Computed properties of MgZn3S3Te (Pmn21)

MgZn3S3Te was modelled from Hg4S3Te (Pmn21) by replacing 25% of the Hg by Cd in an ordered pattern, then replacing Cd by Mg, then replacing Hg by Zn.

We optimised the atoms and lattice with plane-wave HSE06 in our DFT code, keeping the symmetry. We then ran TASK (VASP) on the result. For comparison we relaxed it with r2SCAN (our DFT code) and the machine-learned potential MACE-MPA-0.

Computing times, on virtual CPUs of a shared AMD EPYC server
Method | k-points | One run
HSE06 (our DFT code) | 2×3×3 | 54 s on 2 CPUs
r2SCAN (our DFT code) | 3×4×4 | 76 s on 1 CPU
TASK (VASP) | 3×4×4 | not given
r2SCAN+D4 (our DFT code) | 3×4×4 | 53 s on 1 CPU
DD-PBE0 (VASP) | 2×2×2 | not given
MACE-MPA-0 | n/a | under 1 s on 1 CPU
One run is the wall time to compute the 16-atom cell from scratch, at fixed geometry with those k-points, plus any analysis of its bands, orbitals and charges, which differs between methods. One run of DD-PBE0 (VASP) leaves out the run for its permittivity. Semilocal runs correct the energies, forces and stresses of HSE06 (our DFT code) for a coarse k-mesh, and a single run's time leaves them out.

Spin-orbit coupling is left out of the properties listed below, though the crystal holds Te. The formation energy's elemental references include the S8 molecule. TASK is a meta-GGA for band gaps, whose exchange depends strongly on the kinetic energy density, with LDA correlation. The HSE06 k-mesh is coarse, which can put its gap about 0.05 eV off.

The crystal is orthorhombic, Pmn21 (No. 31), with a = 8.048 Å, b = 6.892 Å, c = 6.558 Å. Its sites are S 2a (0, 0.176, 0.913), 4b (0.259, 0.339, 0.397); Te 2a (0, 0.828, 0.398); Zn 2a (0, 0.839, 0.996), 4b (0.233, 0.346, 0.037); Mg 2a (0, 0.205, 0.539). Mg has 3 S at 2.46 and 1 Te at 2.76 Å; Zn has 3 S at 2.36 to 2.39 and 1 Te at 2.63 to 2.64 Å.

At 0 K, HSE06 finds no imaginary vibration at the zone centre.

Band gap (eV): HSE06 gives 3.16, r2SCAN gives 2.72, TASK gives 3.84
Formation energy (eV/atom): HSE06 gives −0.990, r2SCAN gives −1.008, MACE-MPA-0 gives −0.842
Volume per atom (Å³): HSE06 gives 22.74, r2SCAN gives 22.43, MACE-MPA-0 gives 23.12
Bulk modulus (GPa): MACE-MPA-0 gives 57
Harmonic-mean electron mass (m_e): r2SCAN gives 0.195
Harmonic-mean hole mass (m_e): r2SCAN gives 0.51
Shear modulus (GPa): MACE-MPA-0 gives 24
Debye temperature from elasticity (K): MACE-MPA-0 gives 288

In HSE06 the gap is direct.